Computed properties of Sr2CdSi (Amm2)

Sr2CdSi was derived from Sr2InSi (Amm2) by replacing In by Cd.

Method
Structure relaxed by r2SCAN in our DFT code. Relaxed separately: the hybrid HSE06 (our DFT code).

Computing times, on virtual CPUs of a shared AMD EPYC server
Method | k-points | One run
r2SCAN (our DFT code) | 8×8×8 | 57 s on 1 CPU
r2SCAN-L (VASP) | 8×8×8 | not given
MS2 (GPAW) | 8×8×8 | not given
HSE06 (our DFT code) | 7×7×7 | 63 s on 4 CPUs
HSEsol (our DFT code) | 7×7×7 | 60 s on 4 CPUs
One run is the wall time to compute the 4-atom cell from scratch, at fixed geometry with those k-points, plus any analysis of its bands, orbitals and charges, which differs between methods.

The plasma energy is the unscreened one, from the bands' slopes on the Fermi surface, which was sampled on a fine grid of its own, and not on the k-mesh. It is not the plasmon's energy, which is shifted by transitions between bands. Among metals that have been measured, Drude fits to optical data mostly come within 10% of such values for simple and noble metals. They are up to about 40% lower for transition metals and their compounds, and lower still for strongly correlated ones. The mean over directions is a root mean square. The product ρλ of resistivity and mean free path follows from the Fermi surface alone, which was sampled on a fine grid of its own, and not on the k-mesh. It assumes one mean free path λ for all electrons, and gives neither ρ nor λ by itself. The smaller it is, the less resistivity a thin film's or wire's surfaces add. As a guide to real films it is rough: among metals that have been measured, fits to resistivity against thickness match it for some, and are larger for most, at times tenfold. The mean over directions is a harmonic one. HSE06 tends to make a metal's bands too wide and its moments too large, so a GGA is often nearer to measurement.

Structure
The crystal is orthorhombic, Amm2 (No. 38), with a = 4.549 Å, b = 4.724 Å, c = 11.866 Å. Its sites are Si 2b (1/2, 0, 0.4290); Sr 2a (0, 0, 0.9999), 2b (1/2, 0, 0.7174); Cd 2a (0, 0, 0.3023).

Stability
At 0 K, r2SCAN finds no imaginary vibration in a supercell of 108 atoms.

Properties
Method | Formation energy (eV/atom) | Volume per atom (Å³) | Drude plasma energy (mean over directions), in eV | Resistivity times mean free path, ρλ (mean over directions), in 10⁻¹⁶ Ω m²
r2SCAN | −0.382 | 31.88 | 1.94 | 38.3
HSE06 | −0.313 | 32.24 | n/a | n/a

It has no band gap in r2SCAN. It has none in HSE06 or HSEsol either. LDA in the program VASP disagrees on the volume per atom, giving 29.55 Å³.